Relaxed structures: In2BiSbSe4Te2

In In2BiSbSe4Te2, every In atom was replaced by Sc or Ga. Each began in the structure of In2BiSbSe4Te2, and the atoms and the lattice relaxed within its symmetry.

Sc2BiSbSe4Te2 (Cm), relaxed in r2SCAN+D3(BJ):
{"group": "Cm", "cell": {"a": 20.99, "b": 4.026, "c": 6.972, "beta": 109.39}, "sites": [["Bi", "2a", 0.4125, 0, 0.0803], ["Sb", "2a", 0.4061, 0.5, 0.571], ["Sc", "2a", 0.0961, 0, 0.4301], ["Sc", "2a", 0.097, 0.5, 0.9301], ["Se", "2a", 0.0135, 0.5, 0.5145], ["Se", "2a", 0.0147, 0, 0.014], ["Se", "2a", 0.1616, 0.5, 0.3287], ["Se", "2a", 0.162, 0, 0.8285], ["Te", "2a", 0.3182, 0, 0.6477], ["Te", "2a", 0.3182, 0.5, 0.1551]]}

Sc2BiSbSe4Te2 (Cm), relaxed in rVV10:
{"group": "Cm", "cell": {"a": 21.13, "b": 4.089, "c": 7.08, "beta": 109.57}, "sites": [["Bi", "2a", 0.4109, 0, 0.7433], ["Sb", "2a", 0.4053, 0.5, 0.2402], ["Sc", "2a", 0.0972, 0, 0.7632], ["Sc", "2a", 0.0981, 0.5, 0.2651], ["Se", "2a", 0.0148, 0.5, 0.5137], ["Se", "2a", 0.0158, 0, 0.0166], ["Se", "2a", 0.163, 0.5, 0.9957], ["Se", "2a", 0.1635, 0, 0.497], ["Te", "2a", 0.3156, 0.5, 0.4788], ["Te", "2a", 0.3157, 0, 0.9862]]}

Sc2BiSbSe4Te2 (Cm), relaxed in HSE06+D3(BJ):
{"group": "Cm", "cell": {"a": 20.463, "b": 3.959, "c": 6.856, "beta": 109.57}, "sites": [["Bi", "2a", 0.4103, 0, 0.0779], ["Sb", "2a", 0.4049, 0.5, 0.5701], ["Sc", "2a", 0.0971, 0, 0.4312], ["Sc", "2a", 0.0983, 0.5, 0.9311], ["Se", "2a", 0.0136, 0.5, 0.5157], ["Se", "2a", 0.0149, 0, 0.013], ["Se", "2a", 0.1658, 0.5, 0.3334], ["Se", "2a", 0.1665, 0, 0.8325], ["Te", "2a", 0.3142, 0.5, 0.1516], ["Te", "2a", 0.3144, 0, 0.6434]]}

Ga2BiSbSe4Te2 (Cm), relaxed in rVV10:
{"group": "Cm", "cell": {"a": 20.696, "b": 3.95, "c": 7.262, "beta": 106.85}, "sites": [["Bi", "2a", 0.4126, 0, 0.0749], ["Ga", "2a", 0.1005, 0, 0.4718], ["Ga", "2a", 0.1027, 0.5, 0.9718], ["Sb", "2a", 0.4074, 0.5, 0.5664], ["Se", "2a", 0.0108, 0.5, 0.4723], ["Se", "2a", 0.0113, 0, 0.9615], ["Se", "2a", 0.1616, 0.5, 0.3357], ["Se", "2a", 0.1631, 0, 0.835], ["Te", "2a", 0.3144, 0.5, 0.1587], ["Te", "2a", 0.3155, 0, 0.652]]}

Ga2BiSbSe4Te2 (Cm), relaxed in HSE06+D3(BJ):
{"group": "Cm", "cell": {"a": 20.106, "b": 3.809, "c": 6.943, "beta": 107.35}, "sites": [["Bi", "2a", 0.4128, 0, 0.0768], ["Ga", "2a", 0.0995, 0, 0.4634], ["Ga", "2a", 0.1017, 0.5, 0.9636], ["Sb", "2a", 0.4078, 0.5, 0.5674], ["Se", "2a", 0.0128, 0.5, 0.4826], ["Se", "2a", 0.0132, 0, 0.9717], ["Se", "2a", 0.1611, 0.5, 0.3348], ["Se", "2a", 0.1626, 0, 0.8343], ["Te", "2a", 0.3135, 0.5, 0.1561], ["Te", "2a", 0.315, 0, 0.6493]]}

Ga2BiSbSe4Te2 (Cm), held on the lattice of In2BiSbSe4Te2, relaxed in r2SCAN+D3(BJ):
{"group": "Cm", "cell": {"a": 20.982, "b": 4.09, "c": 7.073, "beta": 109.59}, "sites": [["Bi", "2a", 0.4139, 0, 0.7037], ["Ga", "2a", 0.1041, 0.5, 0.3565], ["Ga", "2a", 0.1076, 0, 0.8627], ["Sb", "2a", 0.4104, 0.5, 0.1929], ["Se", "2a", 0.0009, 0.5, 0.4312], ["Se", "2a", 0.0067, 0, 0.949], ["Se", "2a", 0.1556, 0, 0.5717], ["Se", "2a", 0.1583, 0.5, 0.0768], ["Te", "2a", 0.3196, 0, 0.9322], ["Te", "2a", 0.323, 0.5, 0.4232]]}

Ga2BiSbSe4Te2 (Cm), held on the lattice of In2BiSbSe4Te2, relaxed in rVV10:
{"group": "Cm", "cell": {"a": 21.045, "b": 4.184, "c": 7.228, "beta": 109.91}, "sites": [["Bi", "2a", 0.0878, 0.5, 0.2901], ["Ga", "2a", 0.3917, 0.5, 0.1463], ["Ga", "2a", 0.3946, 0, 0.6512], ["Sb", "2a", 0.0911, 0, 0.7988], ["Se", "2a", 0.3382, 0, 0.9343], ["Se", "2a", 0.3406, 0.5, 0.4365], ["Se", "2a", 0.4932, 0.5, 0.0473], ["Se", "2a", 0.4987, 0, 0.5621], ["Te", "2a", 0.1806, 0, 0.5708], ["Te", "2a", 0.1835, 0.5, 0.0626]]}

Ga2BiSbSe4Te2 (Cm), held on the lattice of In2BiSbSe4Te2, relaxed in HSE06+D3(BJ):
{"group": "Cm", "cell": {"a": 20.395, "b": 4.029, "c": 6.971, "beta": 109.9}, "sites": [["Bi", "2a", 0.0869, 0.5, 0.2698], ["Ga", "2a", 0.396, 0.5, 0.1837], ["Ga", "2a", 0.4016, 0, 0.695], ["Sb", "2a", 0.0886, 0, 0.7751], ["Se", "2a", 0.3395, 0, 0.9672], ["Se", "2a", 0.3436, 0.5, 0.4715], ["Se", "2a", 0.4871, 0.5, 0.0177], ["Se", "2a", 0.4936, 0, 0.5306], ["Te", "2a", 0.1806, 0, 0.5504], ["Te", "2a", 0.1825, 0.5, 0.039]]}
